TiTaAl4 (Amm2)

The starting structure is that of TiAl2 (Cmmm), with half of the Ti replaced by Ta in one ordered arrangement.

The geometry is from PBEsol (420 eV cutoff) under symmetry constraints. Values from the machine-learned potential PET-MAD-S 1.6 follow a separate relaxation.

Computing times, on virtual CPUs of a shared Intel Xeon (Granite Rapids) server
Method | k-points | One run
PBEsol | 9×10×10 | 1.9 min on 1 CPU
r2SCAN | 9×10×10 | 2.8 min on 1 CPU
PET-MAD-S 1.6 | n/a | under 1 s on 1 CPU
One run is the wall time to compute the 6-atom cell from scratch, at fixed geometry with those k-points, plus any analysis of its bands, orbitals and charges, which differs between methods.

The density of states is a broadened average over interpolated bands, and can be 20% or more from the value at the Fermi level itself. The k-mesh alone can make changes of about 3% in the density of states, so its trend here is hardly resolved.

The crystal is orthorhombic (Amm2). Its primitive cell in JSON:
{"lattice_angstrom": [[0.0, 0.0, -3.9692], [1.9491, -6.0724, 0.0], [-1.9491, -6.0724, 0.0]], "species": ["Al", "Al", "Al", "Al", "Ti", "Ta"], "fractional": [[0.0, 0.4987, 0.4987], [0.5, 0.9984, 0.9984], [0.5, 0.3281, 0.3281], [0.5, 0.6747, 0.6747], [0.0, 0.8445, 0.8445], [0.0, 0.1556, 0.1556]]}

Property | Method and value
Formation energy (eV/atom) | PBEsol gives −0.342, PET-MAD-S 1.6 gives −0.387
Volume per atom (Å³) | PBEsol gives 15.66, PET-MAD-S 1.6 gives 15.73
Bulk modulus (GPa) | PET-MAD-S 1.6 gives 116
Density of states at E_F (states/eV per atom) | PBEsol gives 0.42

It has no band gap in PBEsol, and the states at the Fermi level are mainly Ti d and Ta d. The force field EAM has no result, as it relaxes the parent to another structure.

At 0 K, PET-MAD-S 1.6 finds no imaginary vibration in a supercell of 48 atoms.